RhPtNiAl3 (Amm2)

The starting structure is that of NiAl (Pm-3m), with 1/3 of the Ni replaced by Rh and 1/3 of the Ni replaced by Pt in one ordered arrangement.

Method
We optimised the atoms and lattice with plane-wave PBEsol in VASP, keeping the symmetry. For comparison we relaxed it with the machine-learned potential MACE-MPA-0.

Computing times, on virtual CPUs of a shared server
Method | k-points | One run
PBEsol (VASP) | 9×9×12 | 3 min on 1 CPU
MACE-MPA-0 | n/a | under 1 s on 1 CPU
One run is the wall time to compute the 6-atom cell from scratch, at fixed geometry with those k-points, plus any analysis of its bands, orbitals and charges, which differs between methods.

The density of states is a broadened average over interpolated bands, and can be 20% or more from the value at the Fermi level itself. The properties listed below are for a state with no moment on Ni.

Properties
Property | Method and value
Formation energy (eV/atom) | PBEsol gives −0.885, MACE-MPA-0 gives −0.888
Volume per atom (Å³) | PBEsol gives 13.12, MACE-MPA-0 gives 13.46
Bulk modulus (GPa) | MACE-MPA-0 gives 184
Density of states at E_F (states/eV per atom) | PBEsol gives 0.44

It has no band gap in PBEsol.

Stability
At 0 K, MACE-MPA-0 finds no imaginary vibration in a supercell of 12 atoms.

Structure
Orthorhombic, Amm2 (No. 38), with a = 2.932 Å, b = 4.234 Å, c = 12.686 Å
Al 2b (1/2, 0, 0.1610), 2b (1/2, 0, 0.8433), 2b (1/2, 0, 0.4962)
Ni 2a (0, 0, 0.0018)
Rh 2a (0, 0, 0.3305)
Pt 2a (0, 0, 0.6672)